Relaxed structures: HfSeTe

Sheets with different numbers of (0001) layers were taken from layered HfSeTe, stacked as in the bulk. Each sheet stands free in vacuum, and its atoms and in-plane lattice relaxed.

HfSeTe (P3m1), relaxed in PBE+D3(BJ) (GPAW):
{"group": "P3m1", "cell": {"a": 3.792, "c": 6.363}, "sites": [["Hf", "1b", "1/3", "2/3", 0.9814], ["Se", "1a", 0, 0, 0.7434], ["Te", "1c", "2/3", "1/3", 0.2752]]}

A sheet of HfSeTe (P3m1), 1 layer, relaxed in PBE+D3(BJ) (GPAW):
3
Lattice="3.8175 0 0 -1.9087 3.306 0 0 0 16.3805" pbc="T T F"
Se 0 0 6.508
Hf 1.909 1.102 8.006
Te 0 2.204 9.876

A sheet of HfSeTe (P3m1), 2 layers, relaxed in PBE+D3(BJ) (GPAW):
6
Lattice="3.8042 0 0 -1.9021 3.2946 0 0 0 22.7617" pbc="T T F"
Se 0 0 6.497
Hf 1.902 1.098 8.004
Te 0 2.196 9.873
Se 0 0 12.888
Hf 1.902 1.098 14.394
Te 0 2.196 16.268

A sheet of HfSeTe (P3m1), 3 layers, relaxed in PBE+D3(BJ) (GPAW):
9
Lattice="3.7999 0 0 -1.9 3.2908 0 0 0 29.143" pbc="T T F"
Se 0 0 6.5
Hf 1.9 1.097 8.01
Te 0 2.194 9.88
Se 0 0 12.882
Hf 1.9 1.097 14.393
Te 0 2.194 16.26
Se 0 0 19.263
Hf 1.9 1.097 20.77
Te 0 2.194 22.646

A sheet of HfSeTe (P3m1), 4 layers, relaxed in PBE+D3(BJ) (GPAW):
12
Lattice="3.7976 0 0 -1.8988 3.2888 0 0 0 35.5242" pbc="T T F"
Se 0 0 6.494
Hf 1.899 1.096 8.006
Te 0 2.193 9.877
Se 0 0 12.882
Hf 1.899 1.096 14.395
Te 0 2.193 16.263
Se 0 0 19.26
Hf 1.899 1.096 20.772
Te 0 2.193 22.64
Se 0 0 25.647
Hf 1.899 1.096 27.156
Te 0 2.193 29.033
